Relaxed structures: ZrCu5Al7

One point defect at a time was put into ZrCu5Al7: Zr-on-Al antisite (next to 9 Al, 4 Cu and 1 Zr); Cu-on-Al antisite (next to 6 Al and 4 Cu); Al-on-Cu antisite (next to 6 Al and 4 Cu). The perfect cell has 26 atoms. Its lattice was held, and the atoms relaxed.

ZrCu5Al7 (C2), relaxed in r2SCAN:
{"group": "C2", "cell": {"a": 9.929, "b": 8.507, "c": 5.055, "beta": 120.6}, "sites": [["Al", "2a", 0, 0.3453, 0], ["Al", "2a", 0, 0.6558, 0], ["Al", "2b", 0, 0.78, 0.5], ["Al", "4c", 0.1562, 0.4997, 0.6562], ["Al", "4c", 0.1972, 0.0147, 0.6971], ["Cu", "2b", 0, 0.2382, 0.5], ["Cu", "4c", 0.2469, 0.7582, 0.4985], ["Cu", "4c", 0.247, 0.7582, 0.9951], ["Zr", "2a", 0, 0.0009, 0]]}

ZrCu5Al7 (C2), relaxed in PBEsol:
{"group": "C2", "cell": {"a": 9.913, "b": 8.484, "c": 5.049, "beta": 120.62}, "sites": [["Al", "2a", 0, 0.3439, 0], ["Al", "2a", 0, 0.6558, 0], ["Al", "2b", 0, 0.7792, 0.5], ["Al", "4c", 0.1574, 0.4996, 0.6574], ["Al", "4c", 0.1946, 0.0152, 0.6945], ["Cu", "2b", 0, 0.2398, 0.5], ["Cu", "4c", 0.2468, 0.7583, 0.4985], ["Cu", "4c", 0.247, 0.7583, 0.995], ["Zr", "2a", 0, 0.0006, 0]]}

A neutral Zr-on-Al antisite (next to 9 Al, 4 Cu and 1 Zr) in ZrCu5Al7 (C2), 26-atom cell, relaxed in r2SCAN:
26
Lattice="-2.5274 4.2729 -4.2534 2.5274 -4.2729 -4.2534 -7.5823 -4.2729 4.2534" pbc="T T T"
Zr 0 0 -8.182
Zr 0 0 -5.029
Al 0.008 -2.778 -4.451
Al -5.065 -2.615 -4.433
Al -2.547 -1.396 -4.326
Al -2.553 1.379 -4.314
Al -5.055 0 -3.009
Al -5.107 -4.257 -2.36
Al 0.052 -4.289 -2.36
Al 0 0 -2.361
Cu -3.785 -2.176 -2.263
Cu -1.276 -2.204 -2.3
Cu 1.254 -2.133 -2.268
Cu -6.296 -2.106 -2.23
Cu -3.814 2.106 -2.23
Cu -2.537 -0.048 -2.136
Al -2.527 -4.273 -1.392
Al -2.517 -1.658 -0.179
Al -7.59 -1.495 -0.197
Al -5.029 -5.652 -0.06
Al -5.036 -2.877 -0.073
Zr -5.055 0 -0.075
Cu -8.837 -2.14 1.985
Cu -6.306 -2.068 1.954
Cu -3.797 -2.097 1.99
Cu -5.046 -4.225 2.117

A neutral Zr-on-Al antisite (next to 9 Al, 4 Cu and 1 Zr) in ZrCu5Al7 (C2), 26-atom cell, relaxed in PBEsol:
26
Lattice="-2.5245 4.2656 -4.2422 2.5245 -4.2656 -4.2422 -7.5736 -4.2656 4.2422" pbc="T T T"
Zr 0 0 -8.147
Zr 0 0 -5.026
Al 0.009 -2.774 -4.44
Al -5.061 -2.626 -4.425
Al -2.528 -1.402 -4.314
Al -2.534 1.387 -4.302
Al -5.049 0 -2.992
Al 0.059 -4.282 -2.35
Al -5.108 -4.249 -2.35
Al 0 0 -2.352
Cu -3.781 -2.174 -2.26
Cu -1.274 -2.205 -2.29
Cu 1.257 -2.135 -2.261
Cu -6.29 -2.103 -2.227
Cu -3.808 2.103 -2.227
Cu -2.536 -0.047 -2.137
Al -2.525 -4.266 -1.391
Al -2.512 -1.64 -0.183
Al -7.582 -1.492 -0.198
Al -5.039 -5.652 -0.06
Al -5.045 -2.864 -0.072
Zr -5.049 0 -0.075
Cu -8.83 -2.131 1.981
Cu -6.299 -2.06 1.952
Cu -3.793 -2.091 1.982
Cu -5.037 -4.218 2.105

A neutral Cu-on-Al antisite (next to 6 Al and 4 Cu) in ZrCu5Al7 (C2), 26-atom cell, relaxed in r2SCAN:
26
Lattice="-2.5274 4.2729 -4.2534 2.5274 -4.2729 -4.2534 -7.5823 -4.2729 4.2534" pbc="T T T"
Al 0.001 -2.56 -4.371
Al -5.059 -2.733 -4.311
Al -2.559 -1.34 -4.251
Al -2.496 1.34 -4.251
Al -5.051 0 -2.961
Al -0.004 0 -2.961
Al 0 -4.273 -2.377
Cu -5.055 -4.273 -2.296
Cu -1.254 -2.165 -2.193
Cu 1.27 -2.158 -2.181
Cu -6.317 -2.127 -2.186
Cu -3.807 -2.138 -2.194
Cu -3.801 2.165 -2.193
Cu -7.582 0 -2.074
Cu -2.527 0 -2.019
Al -7.477 -4.253 -1.359
Al -2.633 -4.293 -1.359
Al -5.03 -5.609 -0.052
Al -5.079 -2.937 -0.052
Al -2.529 -1.713 -0.118
Al -7.579 -1.54 -0.058
Zr -5.017 0.003 -0.03
Zr -0.038 -0.003 -0.03
Cu -8.831 -2.135 2.059
Cu -6.32 -2.146 2.068
Cu -3.797 -2.114 2.073

A neutral Cu-on-Al antisite (next to 6 Al and 4 Cu) in ZrCu5Al7 (C2), 26-atom cell, relaxed in PBEsol:
26
Lattice="-2.5245 4.2656 -4.2422 2.5245 -4.2656 -4.2422 -7.5736 -4.2656 4.2422" pbc="T T T"
Al 0.002 -2.578 -4.365
Al -5.053 -2.758 -4.3
Al -2.557 -1.347 -4.239
Al -2.492 1.347 -4.239
Al -5.045 0.002 -2.944
Al -0.004 -0.002 -2.944
Al 0 -4.266 -2.364
Cu -5.049 -4.266 -2.275
Cu -1.252 -2.161 -2.189
Cu 1.27 -2.155 -2.174
Cu -6.31 -2.124 -2.179
Cu -3.804 -2.135 -2.189
Cu -3.797 2.161 -2.189
Cu -7.574 0 -2.083
Cu -2.525 0 -2.025
Al -2.631 -4.285 -1.36
Al -7.467 -4.247 -1.36
Al -5.022 -5.61 -0.051
Al -5.076 -2.922 -0.051
Al -2.526 -1.688 -0.123
Al -7.569 -1.507 -0.058
Zr -5.01 0.003 -0.028
Zr -0.039 -0.003 -0.028
Cu -8.819 -2.131 2.053
Cu -6.313 -2.142 2.063
Cu -3.794 -2.111 2.068

A neutral Al-on-Cu antisite (next to 6 Al and 4 Cu) in ZrCu5Al7 (C2), 26-atom cell, relaxed in r2SCAN:
26
Lattice="-2.5274 4.2729 -4.2534 2.5274 -4.2729 -4.2534 -7.5823 -4.2729 4.2534" pbc="T T T"
Al -0.002 -2.614 -4.374
Al -5.058 -2.406 -4.31
Al -2.493 -1.334 -4.251
Al -2.562 1.334 -4.251
Al -4.959 0.029 -2.962
Al -0.096 -0.029 -2.962
Al -5.055 -4.273 -2.467
Al 0 -4.273 -2.369
Cu -3.796 -2.158 -2.187
Cu -1.255 -2.174 -2.191
Cu -6.323 -2.131 -2.185
Cu 1.255 -2.138 -2.191
Cu -3.8 2.174 -2.191
Cu -2.527 0 -2.025
Al -7.582 0 -1.911
Al -7.561 -4.294 -1.345
Al -2.549 -4.252 -1.345
Al -5.095 -5.608 -0.057
Al -5.015 -2.938 -0.057
Al -7.579 -1.867 -0.057
Al -2.526 -1.659 -0.121
Zr -5.085 -0.003 -0.033
Cu -8.841 -2.115 2.067
Cu -6.315 -2.142 2.069
Cu -3.782 -2.135 2.062
Zr -7.552 -4.27 4.22

A neutral Al-on-Cu antisite (next to 6 Al and 4 Cu) in ZrCu5Al7 (C2), 26-atom cell, relaxed in PBEsol:
26
Lattice="-2.5245 4.2656 -4.2422 2.5245 -4.2656 -4.2422 -7.5736 -4.2656 4.2422" pbc="T T T"
Al -0.002 -2.638 -4.367
Al -5.052 -2.401 -4.299
Al -2.486 -1.344 -4.239
Al -2.563 1.344 -4.239
Al -4.955 0.031 -2.945
Al -0.094 -0.031 -2.945
Al -5.049 -4.266 -2.465
Al 0 -4.266 -2.352
Cu -3.792 -2.154 -2.18
Cu -1.254 -2.171 -2.185
Cu -6.316 -2.128 -2.179
Cu 1.252 -2.135 -2.186
Cu -3.795 2.171 -2.185
Cu -2.525 0 -2.037
Al -7.574 0 -1.902
Al -7.549 -4.289 -1.345
Al -2.549 -4.242 -1.345
Al -5.094 -5.606 -0.056
Al -5.005 -2.925 -0.056
Al -7.57 -1.864 -0.057
Al -2.522 -1.628 -0.125
Zr -5.083 -0.006 -0.032
Cu -8.831 -2.112 2.062
Cu -6.307 -2.137 2.063
Cu -3.777 -2.131 2.056
Zr -7.54 -4.26 4.211
